Relaxed structures from a DFT study of SnO2 (P42/mnm) with Cl on 2.08% of the O sites (1.1×10²¹ cm⁻³); periodic array of neutral dopants, at the undoped r2SCAN lattice

They can include metastable forms, forms that only their symmetry keeps from distorting, and reference structures, such as a clean host or a free molecule. Many lattices were held, and may come from another functional.

A doped cell (1 Cl, 47 O and 24 Sn atoms), relaxed in r2SCAN on the undoped crystal's lattice:
72
Lattice="0 9.5187 0 -9.5187 0 0 4.7593 4.7593 9.6027" pbc="T T T"
Sn -4.752 0.006 0
Cl -7.951 1.226 0
O -3.28 1.436 0
O -6.213 3.339 0
O -1.446 3.299 0
Sn -9.517 4.756 0
Sn -4.761 4.769 0
O -8.055 6.196 0
O -3.329 6.167 0
O -1.616 7.934 0
O -6.235 8.093 0
Sn -0.274 9.297 0
O -0.959 0.894 1.583
O -5.612 1.01 1.621
Sn -2.39 2.384 1.606
O -8.556 3.837 1.603
O -3.873 3.813 1.616
O -5.694 5.67 1.619
O -0.93 5.673 1.601
Sn -7.148 7.134 1.602
Sn -2.437 7.078 1.628
O -8.688 8.511 1.581
O -3.858 8.568 1.602
Sn -6.97 2.557 1.747
O -1.452 3.314 3.188
Sn -4.73 4.791 3.236
Sn 0.005 4.762 3.205
O -3.303 6.194 3.213
O 1.476 6.195 3.212
O -6.229 8.09 3.181
O -1.473 8.07 3.175
Sn -4.748 9.522 3.207
Sn 0.017 9.531 3.182
O -3.291 10.973 3.217
O 1.507 11 3.183
O -6.165 3.383 3.344
Sn -2.365 2.392 4.804
O 0.914 3.814 4.803
O -3.805 3.858 4.828
O -5.637 5.734 4.83
O -0.921 5.69 4.797
Sn -2.38 7.134 4.764
Sn -7.124 7.151 4.799
O -3.845 8.573 4.799
O 0.955 8.618 4.775
O -5.681 10.45 4.806
O -0.878 10.493 4.773
Sn 2.379 11.893 4.838
O -1.406 8.142 6.259
O -6.232 3.311 6.428
O -1.469 3.331 6.421
Sn -4.743 4.772 6.421
Sn 0.012 4.763 6.396
O -3.252 6.241 6.42
O 1.468 6.213 6.386
O -6.211 8.074 6.415
Sn -4.755 9.521 6.398
Sn 0.03 9.55 6.367
O -3.284 10.954 6.391
O 1.457 10.954 6.39
Sn -2.21 7.316 7.856
O 3.801 5.653 8.02
O -0.853 5.77 7.981
Sn 2.369 7.144 7.997
O -3.796 8.596 7.999
O 0.886 8.572 7.987
O -0.935 10.429 7.984
O 3.829 10.432 8.002
Sn 2.322 11.837 7.975
Sn -2.389 11.893 8.001
O -3.929 13.271 8.021
O 0.902 13.328 8.001

A doped cell (1 Cl, 47 O and 24 Sn atoms), relaxed in r2SCAN on the undoped crystal's lattice:
72
Lattice="0 9.5187 0 -9.5187 0 0 4.7593 4.7593 9.6027" pbc="T T T"
Sn -4.76 0.005 0
Cl -8.119 1.4 0
O -3.303 1.451 0
O -6.194 3.325 0
O -1.431 3.286 0
Sn -9.513 4.759 0
Sn -4.754 4.764 0
O -8.067 6.215 0
O -3.341 6.178 0
O -1.603 7.915 0
O -6.232 8.088 0
Sn -0.253 9.266 0
O -0.985 0.86 1.581
O -5.648 0.987 1.613
Sn -2.387 2.377 1.604
O -3.86 3.819 1.618
O -8.531 3.87 1.613
O -5.699 5.658 1.618
O -0.941 5.666 1.601
Sn -7.142 7.132 1.604
Sn -2.44 7.079 1.628
O -8.659 8.534 1.581
O -3.853 8.578 1.601
Sn -6.96 2.558 1.751
O -1.44 3.301 3.185
Sn -4.727 4.791 3.237
Sn 0.004 4.766 3.206
O -3.313 6.205 3.213
O 1.466 6.21 3.214
O -6.217 8.079 3.185
O -1.461 8.058 3.174
Sn -4.753 9.523 3.206
Sn 0.016 9.534 3.181
O -3.309 10.985 3.214
O 1.496 11.015 3.183
O -6.148 3.37 3.348
Sn -2.366 2.393 4.801
O 0.922 3.826 4.805
O -3.794 3.871 4.83
O -5.648 5.725 4.83
O -0.934 5.681 4.797
Sn -2.382 7.136 4.764
Sn -7.125 7.153 4.801
O -3.837 8.585 4.797
O 0.966 8.63 4.773
O -5.693 10.441 4.805
O -0.888 10.484 4.773
Sn 2.377 11.896 4.839
O -1.389 8.13 6.255
O -6.22 3.299 6.428
O -1.458 3.32 6.418
Sn -4.744 4.775 6.421
Sn 0.007 4.764 6.397
O 1.451 6.225 6.389
O -3.263 6.255 6.42
O -6.199 8.061 6.418
Sn -4.755 9.525 6.397
Sn 0.032 9.551 6.366
O -3.293 10.969 6.389
O 1.446 10.965 6.39
Sn -2.201 7.318 7.852
O 3.774 5.619 8.021
O -0.889 5.747 7.99
Sn 2.372 7.136 7.999
O -3.772 8.63 7.99
O 0.899 8.579 7.985
O -0.94 10.418 7.985
O 3.819 10.425 8.002
Sn 2.32 11.838 7.974
Sn -2.382 11.891 7.999
O -3.9 13.293 8.021
O 0.906 13.337 8.002
